Relaxed structures: C

In pure C, one C atom in 64 (site 1 of 2) was replaced by Si or P. All runs used one cell of 64 atoms, in which the atoms and the lattice relaxed.

Si substituting for C (site 1 of 2) in C (R-3m), 1 in 64, relaxed in r2SCAN+rVV10:
{"group": "R3m", "cell": {"a": 9.867, "c": 20.716}, "sites": [["C", "3a", 0, 0, 0.2574], ["C", "3a", 0, 0, 0.4245], ["C", "3a", 0, 0, 0.7505], ["C", "9b", 0.0001, 0.5001, 0.7531], ["C", "9b", 0.0005, 0.5003, 0.5882], ["C", "9b", 0.0829, 0.1658, 0.2557], ["C", "9b", 0.0833, 0.1666, 0.9184], ["C", "9b", 0.0834, 0.1668, 0.087], ["C", "9b", 0.0844, 0.1688, 0.4197], ["C", "9b", 0.1665, 0.0833, 0.7508], ["C", "9b", 0.1667, 0.3334, 0.752], ["C", "9b", 0.1667, 0.0834, 0.917], ["C", "9b", 0.1668, 0.0834, 0.0868], ["C", "9b", 0.1673, 0.3345, 0.5784], ["C", "9b", 0.187, 0.0935, 0.5663], ["C", "18c", 0.0002, 0.2498, 0.7514], ["C", "18c", 0.0002, 0.2506, 0.419], ["C", "18c", 0.079, 0.4108, 0.2444], ["C", "18c", 0.0858, 0.4169, 0.9207], ["Si", "3a", 0, 0, 0.5336]]}

Si substituting for C (site 1 of 2) in C (R-3m), 1 in 64, relaxed in rVV10:
{"group": "R3m", "cell": {"a": 9.93, "c": 20.884}, "sites": [["C", "3a", 0, 0, 0.2573], ["C", "3a", 0, 0, 0.4219], ["C", "3a", 0, 0, 0.7501], ["C", "9b", 0.0001, 0.5001, 0.7522], ["C", "9b", 0.0005, 0.5003, 0.5886], ["C", "9b", 0.0828, 0.1657, 0.2559], ["C", "9b", 0.0833, 0.1665, 0.919], ["C", "9b", 0.0834, 0.1668, 0.0864], ["C", "9b", 0.0842, 0.1684, 0.4183], ["C", "9b", 0.1665, 0.0833, 0.7503], ["C", "9b", 0.1666, 0.0833, 0.9177], ["C", "9b", 0.1667, 0.3334, 0.7516], ["C", "9b", 0.1668, 0.0834, 0.0863], ["C", "9b", 0.1673, 0.3346, 0.5795], ["C", "9b", 0.1874, 0.0937, 0.5679], ["C", "18c", 0.0002, 0.2499, 0.7509], ["C", "18c", 0.0002, 0.2505, 0.4181], ["C", "18c", 0.0787, 0.4105, 0.2454], ["C", "18c", 0.086, 0.417, 0.9211], ["Si", "3a", 0, 0, 0.5367]]}

P substituting for C (site 1 of 2) in C (R-3m), 1 in 64, spin-polarized, relaxed in r2SCAN+rVV10:
{"group": "R3m", "cell": {"a": 9.86, "c": 21.201}, "sites": [["C", "3a", 0, 0, 0.0085], ["C", "3a", 0, 0, 0.4897], ["C", "3a", 0, 0, 0.6695], ["C", "9b", 0, 0.5, 0.0022], ["C", "9b", 0, 0.5, 0.6702], ["C", "9b", 0.0004, 0.5002, 0.8249], ["C", "9b", 0.0829, 0.1657, 0.4904], ["C", "9b", 0.0833, 0.1667, 0.6697], ["C", "9b", 0.0834, 0.1667, 0.3348], ["C", "9b", 0.0834, 0.1668, 0.1614], ["C", "9b", 0.1667, 0.0833, 0.1624], ["C", "9b", 0.1668, 0.0834, 0.3349], ["C", "9b", 0.1669, 0.0835, 0.0072], ["C", "9b", 0.1673, 0.3346, 0.8316], ["C", "9b", 0.1825, 0.0913, 0.8374], ["C", "18c", 0, 0.25, 0.6697], ["C", "18c", 0.0797, 0.4119, 0.4974], ["C", "18c", 0.0834, 0.4166, 0.6714], ["C", "18c", 0.0857, 0.4172, 0.1581], ["P", "3a", 0, 0, 0.8711]]}

P substituting for C (site 1 of 2) in C (R-3m), 1 in 64, spin-polarized, relaxed in rVV10:
{"group": "R3m", "cell": {"a": 9.922, "c": 21.236}, "sites": [["C", "3a", 0, 0, 0.0082], ["C", "3a", 0, 0, 0.4908], ["C", "3a", 0, 0, 0.6689], ["C", "9b", 0, 0.5, 0.0016], ["C", "9b", 0.0004, 0.5002, 0.8257], ["C", "9b", 0.0828, 0.1657, 0.4914], ["C", "9b", 0.0833, 0.1666, 0.6692], ["C", "9b", 0.0833, 0.1667, 0.3343], ["C", "9b", 0.0834, 0.1668, 0.1619], ["C", "9b", 0.1667, 0.0833, 0.1628], ["C", "9b", 0.1667, 0.3333, 0.0032], ["C", "9b", 0.1668, 0.0834, 0.3344], ["C", "9b", 0.1669, 0.0835, 0.0068], ["C", "9b", 0.1673, 0.3346, 0.8317], ["C", "9b", 0.183, 0.0915, 0.8373], ["C", "18c", 0, 0.25, 0.6692], ["C", "18c", 0.0795, 0.4117, 0.4977], ["C", "18c", 0.0834, 0.4166, 0.671], ["C", "18c", 0.0858, 0.4173, 0.1589], ["P", "3a", 0, 0, 0.8701]]}
